Relaxed structures: MoPtPd

The outermost plane of Pd on both faces of a (110) film of MoPtPd was replaced by Ni, Ag or Au. The film has 15 atoms in its cell. They relaxed, at the in-plane lattice that an earlier step gave it.

A (110) film of MoPtPd, about 11 Å thick (on the ordered crystal's own axes), relaxed in PBEsol:
15
Lattice="4.7486 -0.0001 0 -2.3411 4.1314 0 0 0 21.9808" pbc="T T F"
Pd -0.741 1.451 6.446
Pt 1.632 0.082 6.526
Mo 1.623 2.782 6.621
Mo 0.837 1.464 8.669
Pt -1.555 2.842 8.747
Pd 3.218 0.084 8.762
Mo 0.031 0.072 10.99
Pt 2.383 1.469 10.99
Pd 0.055 2.825 10.99
Pt 1.587 0.086 13.234
Pd -0.749 1.425 13.219
Mo 1.624 2.816 13.312
Mo 0.866 1.482 15.359
Pd 3.2 0.063 15.535
Pt -1.53 2.806 15.455

A (110) film of MoPtPd, about 11 Å thick (on the ordered crystal's own axes), relaxed in r2SCAN:
15
Lattice="4.7486 -0.0001 0 -2.3411 4.1314 0 0 0 21.9808" pbc="T T F"
Pd -0.731 1.462 6.373
Pt 1.645 0.093 6.476
Mo 1.629 2.786 6.587
Mo 0.848 1.488 8.625
Pd 3.223 0.105 8.745
Pt -1.544 2.857 8.723
Mo 0.029 0.073 10.99
Pt 2.379 1.471 10.99
Pd 0.05 2.828 10.99
Pd -0.765 1.41 13.236
Pt 1.58 0.069 13.257
Mo 1.61 2.794 13.355
Mo 0.865 1.475 15.394
Pt -1.533 2.789 15.505
Pd 3.195 0.049 15.608

A (110) film of MoPtPd, about 11 Å thick (on the ordered crystal's own axes), with Ni for the outermost Pd, relaxed in PBEsol:
15
Lattice="4.7486 -0.0001 0 -2.3411 4.1314 0 0 0 22.0891" pbc="T T F"
Pt 1.629 0.081 6.587
Ni -0.727 1.47 6.687
Mo 1.616 2.771 6.686
Mo 0.817 1.465 8.718
Pd 3.226 0.082 8.809
Pt -1.55 2.833 8.801
Mo 0.03 0.073 11.045
Pt 2.384 1.468 11.045
Pd 0.054 2.826 11.045
Pt 1.598 0.086 13.288
Pd -0.744 1.419 13.28
Mo 1.615 2.833 13.371
Ni 3.19 0.042 15.403
Mo 0.872 1.494 15.404
Pt -1.53 2.808 15.502

A (110) film of MoPtPd, about 11 Å thick (on the ordered crystal's own axes), with Ni for the outermost Pd, relaxed in r2SCAN:
15
Lattice="4.7486 -0.0001 0 -2.3411 4.1314 0 0 0 22.0891" pbc="T T F"
Pt 1.639 0.091 6.534
Ni -0.717 1.48 6.644
Mo 1.619 2.774 6.647
Mo 0.825 1.481 8.676
Pd 3.228 0.095 8.791
Pt -1.543 2.844 8.779
Mo 0.029 0.073 11.045
Pt 2.382 1.469 11.045
Pd 0.05 2.828 11.045
Pt 1.592 0.075 13.31
Pd -0.753 1.41 13.298
Mo 1.604 2.818 13.413
Ni 3.186 0.028 15.445
Mo 0.871 1.49 15.442
Pt -1.534 2.795 15.555

A (110) film of MoPtPd, about 11 Å thick (on the ordered crystal's own axes), with Ag for the outermost Pd, relaxed in PBEsol:
15
Lattice="4.7486 -0.0001 0 -2.3411 4.1314 0 0 0 22.0891" pbc="T T F"
Ag -0.752 1.409 6.208
Pt 1.64 0.049 6.583
Mo 1.612 2.749 6.702
Mo 0.843 1.508 8.72
Pd 3.234 0.132 8.809
Pt -1.535 2.867 8.814
Mo 0.019 0.079 11.045
Pt 2.366 1.478 11.045
Pd 0.047 2.83 11.045
Pt 1.576 0.057 13.275
Pd -0.783 1.387 13.28
Mo 1.59 2.789 13.369
Mo 0.889 1.508 15.387
Pt -1.497 2.814 15.506
Ag 3.231 0.094 15.881

A (110) film of MoPtPd, about 11 Å thick (on the ordered crystal's own axes), with Ag for the outermost Pd, relaxed in r2SCAN:
15
Lattice="4.7486 -0.0001 0 -2.3411 4.1314 0 0 0 22.0891" pbc="T T F"
Ag -0.744 1.41 6.056
Pt 1.653 0.053 6.533
Mo 1.616 2.747 6.67
Mo 0.851 1.535 8.677
Pd 3.242 0.157 8.786
Pt -1.523 2.888 8.793
Mo 0.016 0.081 11.045
Pt 2.362 1.481 11.045
Pd 0.042 2.833 11.045
Pt 1.564 0.035 13.296
Pd 3.948 1.367 13.304
Mo 1.57 2.769 13.413
Mo 0.892 1.505 15.419
Pt -1.494 2.802 15.556
Ag 3.233 0.087 16.033

A (110) film of MoPtPd, about 11 Å thick (on the ordered crystal's own axes), with Au for the outermost Pd, relaxed in PBEsol:
15
Lattice="4.7486 -0.0001 0 -2.3411 4.1314 0 0 0 22.0891" pbc="T T F"
Au -0.735 1.436 6.304
Pt 1.647 0.07 6.571
Mo 1.631 2.772 6.671
Mo 0.849 1.5 8.721
Pd 3.227 0.118 8.821
Pt -1.543 2.872 8.815
Mo 0.021 0.078 11.045
Pt 2.363 1.48 11.045
Pd 0.047 2.83 11.045
Pt 1.568 0.062 13.274
Pd -0.775 1.4 13.268
Mo 1.599 2.788 13.368
Mo 0.878 1.48 15.418
Pt -1.512 2.799 15.518
Au 3.215 0.066 15.786

A (110) film of MoPtPd, about 11 Å thick (on the ordered crystal's own axes), with Au for the outermost Pd, relaxed in r2SCAN:
15
Lattice="4.7486 -0.0001 0 -2.3411 4.1314 0 0 0 22.0891" pbc="T T F"
Au -0.725 1.443 6.196
Pt 1.661 0.078 6.523
Mo 1.639 2.775 6.636
Mo 0.859 1.529 8.674
Pd 3.236 0.144 8.803
Pt -1.529 2.892 8.795
Mo 0.017 0.08 11.045
Pt 2.357 1.484 11.045
Pd 0.04 2.834 11.045
Pt 1.556 0.039 13.294
Pd 3.956 1.379 13.286
Mo 1.579 2.765 13.415
Mo 0.88 1.472 15.453
Pt -1.512 2.782 15.567
Au 3.214 0.054 15.893
